Relaxed structures: PdCoO2

The amount of Rh in PdCoO2 was varied, by putting it in place of one Pd atom in cells of 28 and 16 atoms. In each cell the atoms and the lattice relaxed.

PdCoO2 (R-3m), relaxed in N12 (VASP):
{"group": "R-3m", "cell": {"a": 2.823, "c": 17.592}, "sites": [["Co", "3a", 0, 0, 0], ["O", "6c", 0, 0, 0.3874], ["Pd", "3b", 0, 0, 0.5]]}

Rh substituting for Pd in PdCoO2 (R-3m), 14.3% Rh, relaxed in r2SCAN (our DFT code):
{"group": "R-3", "cell": {"a": 7.46, "c": 17.754}, "sites": [["Co", "3a", 0, 0, 0], ["Co", "18f", 0.0474, 0.2376, 0.6668], ["O", "6c", 0, 0, 0.3876], ["O", "18f", 0.0479, 0.2389, 0.279], ["O", "18f", 0.0485, 0.2388, 0.0541], ["Pd", "18f", 0.0492, 0.2413, 0.1666], ["Rh", "3b", 0, 0, 0.5]]}

Rh substituting for Pd in PdCoO2 (R-3m), 14.3% Rh, relaxed in PBEsol (our DFT code):
{"group": "R-3", "cell": {"a": 7.432, "c": 17.624}, "sites": [["Co", "3b", 0, 0, 0.5], ["Co", "18f", 0.0474, 0.81, 0.1667], ["O", "6c", 0, 0, 0.1116], ["O", "18f", 0.0479, 0.8092, 0.7791], ["O", "18f", 0.0484, 0.8097, 0.5541], ["Pd", "18f", 0.0493, 0.8084, 0.6666], ["Rh", "3a", 0, 0, 0]]}

Rh substituting for Pd in PdCoO2 (R-3m), 14.3% Rh, relaxed in N12 (VASP):
{"group": "R-3", "cell": {"a": 7.456, "c": 17.576}, "sites": [["Co", "3a", 0, 0, 0], ["Co", "18f", 0.0474, 0.2375, 0.6667], ["O", "6c", 0, 0, 0.3883], ["O", "18f", 0.0479, 0.2386, 0.2792], ["O", "18f", 0.0484, 0.2386, 0.0541], ["Pd", "18f", 0.0491, 0.2408, 0.1666], ["Rh", "3b", 0, 0, 0.5]]}

Rh substituting for Pd in PdCoO2 (R-3m), 14.3% Rh, relaxed in r2SCAN+SOC (our DFT code):
{"group": "R-3", "cell": {"a": 7.461, "c": 17.755}, "sites": [["Co", "3b", 0, 0, 0.5], ["Co", "18f", 0.0474, 0.8099, 0.1668], ["O", "6c", 0, 0, 0.1124], ["O", "18f", 0.0479, 0.809, 0.779], ["O", "18f", 0.0485, 0.8098, 0.5541], ["Pd", "18f", 0.0491, 0.8079, 0.6666], ["Rh", "3a", 0, 0, 0]]}

Rh substituting for Pd in PdCoO2 (R-3m), 14.3% Rh, relaxed in HSE06 (our DFT code):
{"group": "R-3", "cell": {"a": 7.463, "c": 17.629}, "sites": [["Co", "3b", 0, 0, 0.5], ["Co", "18f", 0.0474, 0.8099, 0.167], ["O", "6c", 0, 0, 0.1134], ["O", "18f", 0.0481, 0.8086, 0.7789], ["O", "18f", 0.0487, 0.8098, 0.5541], ["Pd", "18f", 0.0489, 0.807, 0.6665], ["Rh", "3a", 0, 0, 0]]}

Rh substituting for Pd in PdCoO2 (R-3m), 14.3% Rh, relaxed in HISS (our DFT code):
{"group": "R-3", "cell": {"a": 7.442, "c": 17.584}, "sites": [["Co", "3a", 0, 0, 0], ["Co", "18f", 0.0475, 0.2376, 0.6671], ["O", "6c", 0, 0, 0.3861], ["O", "18f", 0.0481, 0.2396, 0.2788], ["O", "18f", 0.0487, 0.2389, 0.0541], ["Pd", "18f", 0.0487, 0.2419, 0.1665], ["Rh", "3b", 0, 0, 0.5]]}

Rh substituting for Pd in PdCoO2 (R-3m), 14.3% Rh, relaxed in LDA (SIESTA):
{"group": "R-3", "cell": {"a": 7.351, "c": 17.564}, "sites": [["Co", "3b", 0, 0, 0.5], ["Co", "18f", 0.0474, 0.8101, 0.1667], ["O", "6c", 0, 0, 0.1111], ["O", "18f", 0.0479, 0.8093, 0.7789], ["O", "18f", 0.0483, 0.8096, 0.5544], ["Pd", "18f", 0.0491, 0.8086, 0.6666], ["Rh", "3a", 0, 0, 0]]}

Rh substituting for Pd in PdCoO2 (R-3m), 25% Rh, relaxed in r2SCAN (our DFT code):
{"group": "R-3m", "cell": {"a": 5.625, "c": 17.777}, "sites": [["Co", "3b", 0, 0, 0.5], ["Co", "9d", 0, 0.5, 0.5], ["O", "6c", 0, 0, 0.112], ["O", "18h", 0.0001, 0.5, 0.1124], ["Pd", "9e", 0, 0.5, 0], ["Rh", "3a", 0, 0, 0]]}

Rh substituting for Pd in PdCoO2 (R-3m), 25% Rh, relaxed in PBEsol (our DFT code):
{"group": "R-3m", "cell": {"a": 5.606, "c": 17.638}, "sites": [["Co", "3b", 0, 0, 0.5], ["Co", "9d", 0, 0.5, 0.5], ["O", "6c", 0, 0, 0.1111], ["O", "18h", 0.0002, 0.5001, 0.8875], ["Pd", "9e", 0, 0.5, 0], ["Rh", "3a", 0, 0, 0]]}

Rh substituting for Pd in PdCoO2 (R-3m), 25% Rh, relaxed in N12 (VASP):
{"group": "R-3m", "cell": {"a": 5.626, "c": 17.583}, "sites": [["Co", "3a", 0, 0, 0], ["Co", "9e", 0, 0.5, 0], ["O", "6c", 0, 0, 0.3888], ["O", "18h", 0.0002, 0.5001, 0.3874], ["Pd", "9d", 0, 0.5, 0.5], ["Rh", "3b", 0, 0, 0.5]]}

Rh substituting for Pd in PdCoO2 (R-3m), 25% Rh, relaxed in r2SCAN+SOC (our DFT code):
{"group": "R-3m", "cell": {"a": 5.626, "c": 17.777}, "sites": [["Co", "3b", 0, 0, 0.5], ["Co", "9d", 0, 0.5, 0.5], ["O", "6c", 0, 0, 0.1119], ["O", "18h", 0.0001, 0.5, 0.1124], ["Pd", "9e", 0, 0.5, 0], ["Rh", "3a", 0, 0, 0]]}

Rh substituting for Pd in PdCoO2 (R-3m), 25% Rh, relaxed in HSE06 (our DFT code):
{"group": "R-3m", "cell": {"a": 5.625, "c": 17.659}, "sites": [["Co", "3a", 0, 0, 0], ["Co", "9e", 0, 0.5, 0], ["O", "6c", 0, 0, 0.387], ["O", "18h", 0.0005, 0.5002, 0.6122], ["Pd", "9d", 0, 0.5, 0.5], ["Rh", "3b", 0, 0, 0.5]]}

Rh substituting for Pd in PdCoO2 (R-3m), 25% Rh, relaxed in HISS (our DFT code):
{"group": "R-3m", "cell": {"a": 5.622, "c": 17.591}, "sites": [["Co", "3b", 0, 0, 0.5], ["Co", "9d", 0, 0.5, 0.5], ["O", "6c", 0, 0, 0.1135], ["O", "18h", 0.0007, 0.5003, 0.1122], ["Pd", "9e", 0, 0.5, 0], ["Rh", "3a", 0, 0, 0]]}

Rh substituting for Pd in PdCoO2 (R-3m), 25% Rh, relaxed in LDA (SIESTA):
{"group": "R-3m", "cell": {"a": 5.547, "c": 17.573}, "sites": [["Co", "3b", 0, 0, 0.5], ["Co", "9d", 0, 0.5, 0.5], ["O", "6c", 0, 0, 0.1107], ["O", "18h", 0.0002, 0.5001, 0.8877], ["Pd", "9e", 0, 0.5, 0], ["Rh", "3a", 0, 0, 0]]}
